Tetragonal Ca2LaY from first principles

The starting structure is a calculated one from the Alexandria database (agm003173603).

How was it computed?
r2SCAN: meta-GGA DFT (our DFT code), gave the structure
PBEsol: plane-wave DFT (our DFT code), relaxed for itself

Computing times, on virtual CPUs of a shared AMD EPYC server
Method | k-points | One run
r2SCAN (our DFT code) | 11×11×4 | 57 s on 1 CPU
PBEsol (our DFT code) | 11×11×4 | 35 s on 1 CPU
r2SCAN+D3(BJ) (our DFT code) | 11×11×4 | 49 s on 1 CPU
rMS-RPBEl (VASP) | 11×11×4 | not given
HISS (our DFT code) | 9×9×3 | 53 s on 4 CPUs
HSE06 (our DFT code) | 9×9×3 | 50 s on 4 CPUs
One run is the wall time to compute the 4-atom cell from scratch, at fixed geometry with those k-points, plus any analysis of its bands, orbitals and charges, which differs between methods.

The plasma energy is the unscreened one, from the bands' slopes on the Fermi surface, which was sampled on a fine grid of its own, and not on the k-mesh. It is not the plasmon's energy, which is shifted by transitions between bands. Among metals that have been measured, Drude fits to optical data mostly come within 10% of such values for simple and noble metals. They are up to about 40% lower for transition metals and their compounds, and lower still for strongly correlated ones. The mean over directions is a root mean square. The resistivity is only the part that phonons cause in a perfect, ordered crystal, by the Boltzmann equation with harmonic phonons and no thermal expansion. In tests, half of 74 compounds measured 1.1 to 2 times r2SCAN's value, or 1.2 to 2.1 times PBEsol's, in part from their defects. A quarter measured more, carbides often several times as much, and a few about a third less than was computed. With a mean free path under about 3 nm a real metal's resistivity begins to saturate. That is left out, and may be why PBEsol puts titanium's and vanadium's about 25% high. Vanadium's is 60% high in r2SCAN, which makes its coupling too strong. The mean over directions is the inverse of the mean conductivity, and is near a polycrystal's value.

Where are the atoms?
data_Ca2LaY
_symmetry_space_group_name_H-M 'P4mm'
_symmetry_Int_Tables_number 99
_cell_length_a 3.83
_cell_length_b 3.83
_cell_length_c 10.668
_cell_angle_alpha 90
_cell_angle_beta 90
_cell_angle_gamma 90
loop_
_atom_site_label
_atom_site_fract_x
_atom_site_fract_y
_atom_site_fract_z
Ca1 0 0 0.9993
Ca2 0.5 0.5 0.2696
Y1 0.5 0.5 0.7527
La1 0 0 0.5344

What does the calculation predict?
Property | r2SCAN | PBEsol
Formation energy (eV/atom) | 0.049 | 0.050
Volume per atom (Å³) | 39.12 | 36.34
Resistivity from phonons at 300 K (mean over directions), in μΩ cm | n/a | 103
Drude plasma energy (mean over directions), in eV | 1.99 | 2.33

It has no band gap in r2SCAN. It has none in HISS or HSE06 either.

What is known of its stability?
At 0 K, r2SCAN finds no imaginary vibration in a supercell of 128 atoms. In r2SCAN it is unstable against its elements.